Relaxed structures: Ge3Si3N8

Biaxial strain was applied to Ge3Si3N8 in the (010) plane. Positive strain is tensile. The atoms and the rest of the lattice relaxed, so that the only stress is the imposed one.

Ge3Si3N8 (C2), -2% biaxial strain in the (010) plane, relaxed in PBEsol (Quantum ESPRESSO):
{"group": "C2", "cell": {"a": 9.182, "b": 6.792, "c": 6.447, "beta": 134.45}, "sites": [["Ge", "2b", 0, 0.8845, 0.5], ["Ge", "4c", 0.1169, 0.4976, 0.3677], ["N", "4c", 0.0329, 0.724, 0.7575], ["N", "4c", 0.0339, 0.2686, 0.8167], ["N", "4c", 0.2174, 0.9668, 0.2367], ["N", "4c", 0.2267, 0.0405, 0.7063], ["Si", "2a", 0, 0.117, 0], ["Si", "4c", 0.2487, 0.7517, 0.122]]}

Ge3Si3N8 (C2), -1% biaxial strain in the (010) plane, relaxed in PBEsol (Quantum ESPRESSO):
{"group": "C2", "cell": {"a": 9.276, "b": 6.716, "c": 6.513, "beta": 134.45}, "sites": [["Ge", "2b", 0, 0.8844, 0.5], ["Ge", "4c", 0.1189, 0.4975, 0.3697], ["N", "4c", 0.0347, 0.7236, 0.7586], ["N", "4c", 0.0353, 0.2687, 0.8188], ["N", "4c", 0.2167, 0.9669, 0.2374], ["N", "4c", 0.2257, 0.0408, 0.7036], ["Si", "2a", 0, 0.1171, 0], ["Si", "4c", 0.2488, 0.7518, 0.1207]]}

Ge3Si3N8 (C2), +1% biaxial strain in the (010) plane, relaxed in PBEsol (Quantum ESPRESSO):
{"group": "C2", "cell": {"a": 9.463, "b": 6.568, "c": 6.644, "beta": 134.45}, "sites": [["Ge", "2b", 0, 0.8842, 0.5], ["Ge", "4c", 0.1222, 0.4975, 0.3728], ["N", "4c", 0.0377, 0.7234, 0.7609], ["N", "4c", 0.0378, 0.2683, 0.8219], ["N", "4c", 0.2156, 0.9675, 0.2389], ["N", "4c", 0.2242, 0.0408, 0.6995], ["Si", "2a", 0, 0.1171, 0], ["Si", "4c", 0.2489, 0.7519, 0.1187]]}

Ge3Si3N8 (C2), +2% biaxial strain in the (010) plane, relaxed in PBEsol (Quantum ESPRESSO):
{"group": "C2", "cell": {"a": 9.557, "b": 6.497, "c": 6.71, "beta": 134.45}, "sites": [["Ge", "2b", 0, 0.884, 0.5], ["Ge", "4c", 0.1235, 0.4974, 0.3741], ["N", "4c", 0.0388, 0.2679, 0.823], ["N", "4c", 0.0389, 0.7237, 0.762], ["N", "4c", 0.2154, 0.968, 0.2397], ["N", "4c", 0.2238, 0.0405, 0.6979], ["Si", "2a", 0, 0.1171, 0], ["Si", "4c", 0.249, 0.752, 0.1179]]}

Ge3Si3N8 (C2), +2% biaxial strain in the (010) plane, other dimensions held, relaxed in PBEsol (Quantum ESPRESSO):
{"group": "C2", "cell": {"a": 9.557, "b": 6.641, "c": 6.71, "beta": 134.45}, "sites": [["Ge", "2b", 0, 0.8838, 0.5], ["Ge", "4c", 0.1222, 0.4977, 0.3727], ["N", "4c", 0.0392, 0.2698, 0.8248], ["N", "4c", 0.0393, 0.7219, 0.7611], ["N", "4c", 0.214, 0.9659, 0.2384], ["N", "4c", 0.2226, 0.0424, 0.6965], ["Si", "2a", 0, 0.1173, 0], ["Si", "4c", 0.2489, 0.7518, 0.1189]]}
